Trigonal Cs4RhAgC4 from first principles

Cs4RhAgC4 was derived from Cs4RhAuC4 (P-3m1; itself made from Cs2PtC2 by substitution) by replacing Au by Ag.

Method
Quantum ESPRESSO relaxed the cell in PBEsol, with GBRV 1.5 ultrasoft PBEsol pseudopotentials, cutoffs of 50 Ry for the orbitals and 400 Ry for the density, and Gaussian smearing of 0.02 eV. That geometry also served for the hybrid HSE06@PBE (GPAW) and optB88-vdW (VASP). A copy was also relaxed with the machine-learned potential PET-OMat-S.

Computing times, on virtual CPUs of a shared server
Method | k-points | One run
PBEsol (Quantum ESPRESSO) | 6×6×3 | 2 min on 6 CPUs
optB88-vdW (VASP) | 6×6×3 | not given
HSE06@PBE (GPAW) | 3×3×2 | not given
PET-OMat-S | n/a | under 1 s on 1 CPU
One run is the wall time to compute the 10-atom cell from scratch, at fixed geometry with those k-points, plus any analysis of its bands, orbitals and charges, which differs between methods.

The HSE06@PBE k-mesh misses a band edge, which was reached by a step of 0.18 eV along the PBEsol bands. The formation energy's elemental references include diamond-cubic C.

Properties
Property | Method and value
Band gap (eV) | PBEsol gives 0.98, HSE06@PBE gives 1.64, optB88-vdW gives 0.89
Formation energy (eV/atom) | PBEsol gives 0.231, PET-OMat-S gives 0.191
Volume per atom (Å³) | PBEsol gives 28.73, PET-OMat-S gives 30.50
Bulk modulus (GPa) | PET-OMat-S gives 28

Stability
At 0 K, PET-OMat-S finds a vibration that is very soft or unstable. In PBEsol it is unstable against its elements.

Structure
Trigonal, P-3m1 (No. 164), with a = 5.620 Å, c = 10.505 Å
C 2c (0, 0, 0.1873), 2c (0, 0, 0.3089)
Rh 1a (0, 0, 0)
Cs 2d (1/3, 2/3, 0.1116), 2d (2/3, 1/3, 0.3127)
Ag 1b (0, 0, 1/2)